Magnetic moments of Ta11Nb2Cr6Fe7 (R-3m)

The starting structure is that of TaFe (R-3m), with the Fe on one of its sites replaced by Cr, and the Ta on one of its sites replaced by Nb.

Method
VASP relaxed the atoms and the lattice in PBE, with PBE PAW potentials (Cr_pv, Fe_pv, Nb_pv, Ta_pv), a 520 eV cutoff, Gaussian smearing of 0.1 eV and 6×6×6 k-points along the computed cell's own vectors. The spins are collinear and spin–orbit coupling is left out, so no moment has an orbital part. An atom's moment is the part within a sphere round it, so the atoms' moments needn't add up to the cell's. In a test, such moments on V to Ni lay typically 0.2 to 0.4 μB from measured ordered moments. In a test, a search of spin orders like the one below ended with antiparallel spins for three in four known antiferromagnets, and with parallel ones for seven in eight ferromagnets.

Computing times, on virtual CPUs of a shared server
Method | k-points | Work | Runs | Total CPU time
PBE (VASP) | 6×6×6 | 1 cell of 26 atoms, relaxed | 4 | 26 h
A total includes any relaxation, mostly from another method's geometry, and further runs for band edges, spin states, other properties or references, whose cells and meshes can differ.

The PBE formation energy is against the pure elements, each relaxed by the same method, and has no fitted corrections. In a test on known compounds, such values lay typically 0.05 eV per atom from measured enthalpies, and over 0.18 in one case of ten. It doesn't show whether the crystal is stable against other compounds.

Structure
The crystal is trigonal (R-3m). Its 26-atom cell in fractional coordinates:
a, b, c = 4.914, 4.914, 18.563 Å; α, β, γ = 90°, 97.61°, 120°
Cr 0.908 0.1981 0.618
Cr 0.908 0.71 0.618
Cr 0.4199 0.71 0.618
Cr 0.092 0.8019 0.382
Cr 0.092 0.29 0.382
Cr 0.5801 0.29 0.382
Fe 0.9067 0.7042 0.1091
Fe 0.9067 0.2024 0.1091
Fe 0.4048 0.2024 0.1091
Fe 0.0933 0.2958 0.8909
Fe 0.0933 0.7976 0.8909
Fe 0.5952 0.7976 0.8909
Fe 0 0 0
Nb 0.8298 0.4149 0.2446
Nb 0.1702 0.5851 0.7554
Ta 0.5415 0.7708 0.3123
Ta 0.5553 0.2777 0.833
Ta 0.4447 0.7223 0.167
Ta 0.4585 0.2292 0.6877
Ta 0.6476 0.8238 0.4714
Ta 0.654 0.327 0.981
Ta 0.346 0.673 0.019
Ta 0.3524 0.1762 0.5286
Ta 0.8369 0.9185 0.7554
Ta 0.1631 0.0815 0.2446
Ta 0 0.5 0.5

Spin moments in μB, in the same order of atoms:
PBE: −0.01 −0.01 −0.01 −0.01 −0.01 −0.01 1.47 1.47 1.47 1.47 1.47 1.47 1.63 −0.02 −0.02 −0.02 −0.19 −0.19 −0.02 0.01 −0.22 −0.22 0.01 −0.07 −0.07 0.02

Results
Net spin moment of the 26-atom cell: PBE gives 8.89 μB
Formation energy: PBE gives −0.113 eV/atom
Volume: PBE gives 14.76 Å³ per atom

In PBE the state given has parallel spins, and no gap or one of under 0.1 eV. Its spins started with sizes of 3 μB on Cr and 3 μB on Fe. The crystal was first relaxed from a start with parallel spins, and two other patterns of signs were then tried at that geometry. The first state is the one given. The nearest other had antiparallel spins that don't cancel, with a net moment of 1.69 μB for this cell, and lay 11 meV per atom of Fe above it. An order that wasn't tried may lie lower. The relaxation kept the symmetry of the atoms and their starting spins. Any distortions of under 0.02 Å were then averaged out.